Relaxed structures: Cs2Cu2TiSe4

Biaxial strain was applied to Cs2Cu2TiSe4 in the (001) plane. Positive strain is tensile. The atoms and the rest of the lattice relaxed, so that the only stress is the imposed one.

Cs2Cu2TiSe4 (P42/mcm), -1% biaxial strain in the (001) plane, relaxed in PBEsol (GPAW):
{"group": "P4_2/mcm", "cell": {"a": 5.726, "c": 14.341}, "sites": [["Cs", "4i", 0.2436, 0.2436, 0], ["Cu", "4e", 0, 0.5, 0.25], ["Se", "8o", 0.256, 0.256, 0.3447], ["Ti", "2d", 0.5, 0.5, 0.25]]}

Cs2Cu2TiSe4 (P42/mcm), -2% biaxial strain in the (001) plane, relaxed in PBEsol (GPAW):
{"group": "P4_2/mcm", "cell": {"a": 5.668, "c": 14.469}, "sites": [["Cs", "4i", 0.2447, 0.2447, 0], ["Cu", "4e", 0, 0.5, 0.25], ["Se", "8o", 0.255, 0.255, 0.3449], ["Ti", "2d", 0.5, 0.5, 0.25]]}

Cs2Cu2TiSe4 (P42/mcm), -3% biaxial strain in the (001) plane, relaxed in PBEsol (GPAW):
{"group": "P4_2/mcm", "cell": {"a": 5.61, "c": 14.598}, "sites": [["Cs", "4i", 0.2458, 0.2458, 0], ["Cu", "4e", 0, 0.5, 0.25], ["Se", "8o", 0.2539, 0.2539, 0.3451], ["Ti", "2d", 0.5, 0.5, 0.25]]}

Cs2Cu2TiSe4 (P42/mcm), -3% biaxial strain in the (001) plane, other dimensions held, relaxed in PBEsol (GPAW):
{"group": "P4_2/mcm", "cell": {"a": 5.61, "c": 14.217}, "sites": [["Cs", "4i", 0.2445, 0.2445, 0], ["Cu", "4e", 0, 0.5, 0.25], ["Se", "8o", 0.2533, 0.2533, 0.3466], ["Ti", "2d", 0.5, 0.5, 0.25]]}
